Crystal record: K2VOF5 (C2/c)

The starting structure is that of K2CrOF5 (C2/c), with Cr replaced by V.

Method
VASP relaxed the atoms and the lattice in PBE+U, with PBE PAW potentials (O, F, K_sv, V_pv), a 520 eV cutoff, Gaussian smearing of 0.05 eV, U = 3.25 eV on V d and 4×4×3 k-points along the computed cell's own vectors. r2SCAN was run once at that geometry, with no U, from the same starting spins. The spins are collinear and spin–orbit coupling is left out, so no moment has an orbital part. An atom's moment is the part within a sphere round it, so the atoms' moments needn't add up to the cell's.

Computing times, on virtual CPUs of a shared Intel Xeon server
Method | k-points | Work | Runs | Total CPU time
PBE+U (VASP) | 4×4×3 | 1 cell of 18 atoms, relaxed | 3 | 71 min
r2SCAN (VASP) | 4×4×3 | 1 cell of 18 atoms, fixed geometry | 1 | 76 min
A total includes any relaxation, mostly from another method's geometry, and further runs for band edges, spin states, other properties or references, whose cells and meshes can differ.

The atoms moved far, or the cell changed much in shape, as it relaxed. So its bonds may not be those of the starting structure. The PBE+U formation energy is against the pure elements, each relaxed by the same method but with no U on V. It includes the fitted corrections of Wang et al. (2021) that the Materials Project uses: −0.687 eV for each O, −0.462 eV for each F and −1.700 eV for each V. In a test on known compounds, such values lay typically 0.05 eV per atom from measured enthalpies, and over 0.18 in one case of ten. It doesn't show whether the crystal is stable against other compounds.

Results
Property | Method and value
Net spin moment of the 18-atom cell | PBE+U gives 0.00 μB, r2SCAN gives 0.01 μB
Formation energy | PBE+U gives −2.982 eV/atom
Volume | PBE+U gives 17.47 Å³ per atom

In PBE+U the state given has no atom with a moment of 0.1 μB or more, and a gap at the computed k-points. Its spins started with sizes of 3 μB on V. The crystal was first relaxed from a start with parallel spins, and one other pattern of signs was then tried at that geometry. That ended with much the same moments as the first. An order that wasn't tried may lie lower. The relaxation kept the symmetry of the atoms and their starting spins. Any distortions of under 0.02 Å were then averaged out.

Structure
The crystal is monoclinic, C2/c (No. 15), with a = 8.557 Å, b = 8.849 Å, c = 8.307 Å, β = 90.6°. These and the sites are of the conventional cell, and the computed one has 18 atoms.

Element | Site | Position | Spin moment in PBE+U (μB) | Spin moment in r2SCAN (μB)
O | 4e | 0, 0.0344, 1/4 | 0.00 | 0.00
F | 8f | 0.0572, 0.2425, 0.4663 | 0.00 | 0.00
F | 4e | 0, 0.4504, 1/4 | 0.00 | 0.00
F | 8f | 0.2100, 0.2425, 0.1937 | 0.00 | 0.00
K | 8f | 0.2240, 0.4992, 0.0028 | 0.00 | 0.00
V | 4e | 0, 0.2201, 1/4 | 0.00 | 0.00